Relaxed structures: BaGa

A uniaxial stress strained BaGa along [11-20]. Positive strain is tensile. The atoms and the rest of the lattice relaxed, so that the only stress is the imposed one.

BaGa (R-3m), relaxed in r2SCAN (our DFT code):
{"group": "R-3m", "cell": {"a": 4.451, "c": 27.576}, "sites": [["Ba", "6c", 0, 0, 0.0862], ["Ga", "6c", 0, 0, 0.3338]]}

BaGa (R-3m), relaxed in PBEsol (our DFT code):
{"group": "R-3m", "cell": {"a": 4.389, "c": 26.879}, "sites": [["Ba", "6c", 0, 0, 0.0876], ["Ga", "6c", 0, 0, 0.3347]]}

BaGa (R-3m), relaxed in LDA (GPAW):
{"group": "R-3m", "cell": {"a": 4.338, "c": 26.452}, "sites": [["Ba", "6c", 0, 0, 0.089], ["Ga", "6c", 0, 0, 0.3348]]}

BaGa (R-3m), relaxed in BEEF-vdW (VASP):
{"group": "R-3m", "cell": {"a": 4.508, "c": 27.401}, "sites": [["Ba", "6c", 0, 0, 0.088], ["Ga", "6c", 0, 0, 0.3369]]}

BaGa (R-3m), relaxed in HSE06 (our DFT code):
{"group": "R-3m", "cell": {"a": 4.475, "c": 27.569}, "sites": [["Ba", "6c", 0, 0, 0.0864], ["Ga", "6c", 0, 0, 0.3342]]}

BaGa (R-3m), relaxed in HISS (our DFT code):
{"group": "R-3m", "cell": {"a": 4.454, "c": 27.615}, "sites": [["Ba", "6c", 0, 0, 0.0864], ["Ga", "6c", 0, 0, 0.334]]}

BaGa (R-3m), -3% uniaxial strain along [11-20], relaxed in r2SCAN (our DFT code):
{"group": "C2/m", "cell": {"a": 7.751, "b": 4.317, "c": 9.517, "beta": 104.56}, "sites": [["Ba", "4i", 0.0807, 0, 0.2607], ["Ga", "4i", 0.1655, 0.5, 0.9988]]}

BaGa (R-3m), -3% uniaxial strain along [11-20], relaxed in PBEsol (our DFT code):
{"group": "C2/m", "cell": {"a": 7.659, "b": 4.258, "c": 9.288, "beta": 104.75}, "sites": [["Ba", "4i", 0.0822, 0, 0.2646], ["Ga", "4i", 0.1648, 0.5, 0.9979]]}

BaGa (R-3m), -3% uniaxial strain along [11-20], relaxed in HSE06 (our DFT code):
{"group": "C2/m", "cell": {"a": 7.798, "b": 4.34, "c": 9.51, "beta": 104.92}, "sites": [["Ba", "4i", 0.082, 0, 0.2607], ["Ga", "4i", 0.1664, 0.5, 0.9979]]}

BaGa (R-3m), -3% uniaxial strain along [11-20], relaxed in HISS (our DFT code):
{"group": "C2/m", "cell": {"a": 7.765, "b": 4.321, "c": 9.514, "beta": 104.79}, "sites": [["Ba", "4i", 0.0817, 0, 0.2608], ["Ga", "4i", 0.167, 0.5, 0.9985]]}

BaGa (R-3m), -1.5% uniaxial strain along [11-20], relaxed in r2SCAN (our DFT code):
{"group": "C2/m", "cell": {"a": 7.736, "b": 4.384, "c": 9.524, "beta": 105.01}, "sites": [["Ba", "4i", 0.0828, 0, 0.2595], ["Ga", "4i", 0.1662, 0.5, 0.9991]]}

BaGa (R-3m), -1.5% uniaxial strain along [11-20], relaxed in PBEsol (our DFT code):
{"group": "C2/m", "cell": {"a": 7.636, "b": 4.323, "c": 9.308, "beta": 105.36}, "sites": [["Ba", "4i", 0.0858, 0, 0.2638], ["Ga", "4i", 0.1645, 0.5, 0.9959]]}

BaGa (R-3m), -1.5% uniaxial strain along [11-20], relaxed in HSE06 (our DFT code):
{"group": "C2/m", "cell": {"a": 7.778, "b": 4.407, "c": 9.53, "beta": 105.21}, "sites": [["Ba", "4i", 0.0836, 0, 0.2599], ["Ga", "4i", 0.1663, 0.5, 0.9983]]}

BaGa (R-3m), -1.5% uniaxial strain along [11-20], relaxed in HISS (our DFT code):
{"group": "C2/m", "cell": {"a": 7.743, "b": 4.388, "c": 9.538, "beta": 105.08}, "sites": [["Ba", "4i", 0.0834, 0, 0.2602], ["Ga", "4i", 0.1666, 0.5, 0.9989]]}

BaGa (R-3m), +1.5% uniaxial strain along [11-20], relaxed in r2SCAN (our DFT code):
{"group": "C2/m", "cell": {"a": 7.679, "b": 4.517, "c": 9.569, "beta": 106.24}, "sites": [["Ba", "4i", 0.0895, 0, 0.258], ["Ga", "4i", 0.1661, 0.5, 0.9987]]}

BaGa (R-3m), +1.5% uniaxial strain along [11-20], relaxed in PBEsol (our DFT code):
{"group": "C2/m", "cell": {"a": 7.543, "b": 4.455, "c": 9.344, "beta": 106.37}, "sites": [["Ba", "4i", 0.0904, 0, 0.2629], ["Ga", "4i", 0.1651, 0.5, 0.9932]]}

BaGa (R-3m), +1.5% uniaxial strain along [11-20], relaxed in HSE06 (our DFT code):
{"group": "C2/m", "cell": {"a": 7.717, "b": 4.542, "c": 9.58, "beta": 106.3}, "sites": [["Ba", "4i", 0.0898, 0, 0.2582], ["Ga", "4i", 0.1667, 0.5, 0.001]]}

BaGa (R-3m), +1.5% uniaxial strain along [11-20], relaxed in HISS (our DFT code):
{"group": "C2/m", "cell": {"a": 7.682, "b": 4.521, "c": 9.603, "beta": 106.36}, "sites": [["Ba", "4i", 0.0901, 0, 0.2579], ["Ga", "4i", 0.166, 0.5, 0.9993]]}

BaGa (R-3m), +3% uniaxial strain along [11-20], relaxed in r2SCAN (our DFT code):
{"group": "C2/m", "cell": {"a": 7.668, "b": 4.584, "c": 9.572, "beta": 106.51}, "sites": [["Ba", "4i", 0.0899, 0, 0.2572], ["Ga", "4i", 0.165, 0.5, 0.9955]]}

BaGa (R-3m), +3% uniaxial strain along [11-20], relaxed in PBEsol (our DFT code):
{"group": "C2/m", "cell": {"a": 7.527, "b": 4.521, "c": 9.362, "beta": 106.95}, "sites": [["Ba", "4i", 0.0924, 0, 0.2622], ["Ga", "4i", 0.1645, 0.5, 0.9912]]}

BaGa (R-3m), +3% uniaxial strain along [11-20], relaxed in LDA (GPAW):
{"group": "C2/m", "cell": {"a": 7.445, "b": 4.468, "c": 9.194, "beta": 106.96}, "sites": [["Ba", "4i", 0.0935, 0, 0.2661], ["Ga", "4i", 0.1651, 0.5, 0.9923]]}

BaGa (R-3m), +3% uniaxial strain along [11-20], relaxed in BEEF-vdW (VASP):
{"group": "C2/m", "cell": {"a": 7.782, "b": 4.645, "c": 9.542, "beta": 107.34}, "sites": [["Ba", "4i", 0.0924, 0, 0.2621], ["Ga", "4i", 0.1622, 0.5, 0.9858]]}

BaGa (R-3m), +3% uniaxial strain along [11-20], relaxed in HSE06 (our DFT code):
{"group": "C2/m", "cell": {"a": 7.71, "b": 4.609, "c": 9.592, "beta": 106.73}, "sites": [["Ba", "4i", 0.0916, 0, 0.2579], ["Ga", "4i", 0.1659, 0.5, 0.9983]]}

BaGa (R-3m), +3% uniaxial strain along [11-20], relaxed in HISS (our DFT code):
{"group": "C2/m", "cell": {"a": 7.678, "b": 4.588, "c": 9.603, "beta": 106.61}, "sites": [["Ba", "4i", 0.0913, 0, 0.2574], ["Ga", "4i", 0.166, 0.5, 0.9992]]}

BaGa (R-3m), +3% uniaxial strain along [11-20], other dimensions held, relaxed in r2SCAN (our DFT code):
{"group": "C2/m", "cell": {"a": 7.708, "b": 4.584, "c": 9.545, "beta": 105.62}, "sites": [["Ba", "4i", 0.086, 0, 0.2568], ["Ga", "4i", 0.1667, 0.5, 0.0007]]}

BaGa (R-3m), +3% uniaxial strain along [11-20], other dimensions held, relaxed in PBEsol (our DFT code):
{"group": "C2/m", "cell": {"a": 7.602, "b": 4.521, "c": 9.314, "beta": 105.79}, "sites": [["Ba", "4i", 0.0872, 0, 0.2609], ["Ga", "4i", 0.1669, 0.5, 0.9997]]}

BaGa (R-3m), +3% uniaxial strain along [11-20], other dimensions held, relaxed in HSE06 (our DFT code):
{"group": "C2/m", "cell": {"a": 7.75, "b": 4.609, "c": 9.546, "beta": 105.7}, "sites": [["Ba", "4i", 0.0865, 0, 0.2573], ["Ga", "4i", 0.1669, 0.5, 0.0015]]}

BaGa (R-3m), +3% uniaxial strain along [11-20], other dimensions held, relaxed in HISS (our DFT code):
{"group": "C2/m", "cell": {"a": 7.715, "b": 4.588, "c": 9.552, "beta": 105.62}, "sites": [["Ba", "4i", 0.0859, 0, 0.257], ["Ga", "4i", 0.1663, 0.5, 0.0001]]}
